Monoclinic CdZn5Te6 from first principles

The starting structure is that of ZnTe (P6_3mc), with 1/6 of the Zn replaced by Cd in one ordered arrangement.

We optimised the atoms and lattice with plane-wave r2SCAN in VASP, keeping the symmetry. For comparison we relaxed it with PBEsol (VASP) and the machine-learned potential PET-MAD-S 1.6.

Computing times, on virtual CPUs of a shared Intel Xeon server
Method | k-points | One run
r2SCAN (VASP) | 6×4×6 | not given
r2SCAN (GPAW) | 6×4×6 | 27 min on 8 CPUs
PBEsol (VASP) | 6×4×6 | not given
r2SCAN+D4 (VASP) | 6×4×6 | not given
PET-MAD-S 1.6 | n/a | under 1 s on 1 CPU
One run is the wall time to compute the 12-atom cell from scratch, at fixed geometry with those k-points, plus any analysis of its bands, orbitals and charges, which differs between methods.

Property | r2SCAN | PBEsol | PET-MAD-S 1.6
Formation energy (eV/atom) | −0.554 | −0.384 | −0.580
Bulk modulus (GPa) | n/a | n/a | 45

At 0 K, PET-MAD-S 1.6 finds no imaginary vibration in a supercell of 24 atoms.

data_CdZn5Te6
_symmetry_space_group_name_H-M 'Cm'
_symmetry_Int_Tables_number 8
_cell_length_a 22.736
_cell_length_b 4.359
_cell_length_c 7.186
_cell_angle_alpha 90
_cell_angle_beta 90.04
_cell_angle_gamma 90
loop_
_atom_site_label
_atom_site_fract_x
_atom_site_fract_y
_atom_site_fract_z
Zn1 0.892 0 0.9987
Zn2 0.4448 0 0.5008
Zn3 0.7798 0 0.5001
Zn4 0.5528 0 0.9994
Zn5 0.109 0 0.4993
Cd1 0.2211 0 0.9966
Te1 0.8899 0 0.6284
Te2 0.4444 0 0.1289
Te3 0.2215 0 0.6054
Te4 0.7847 0 0.1338
Te5 0.5551 0 0.6286
Te6 0.1048 0 0.1299

Zn has 4 Te at 2.63 to 2.67 Å; Cd has 4 Te at 2.79 to 2.81 Å.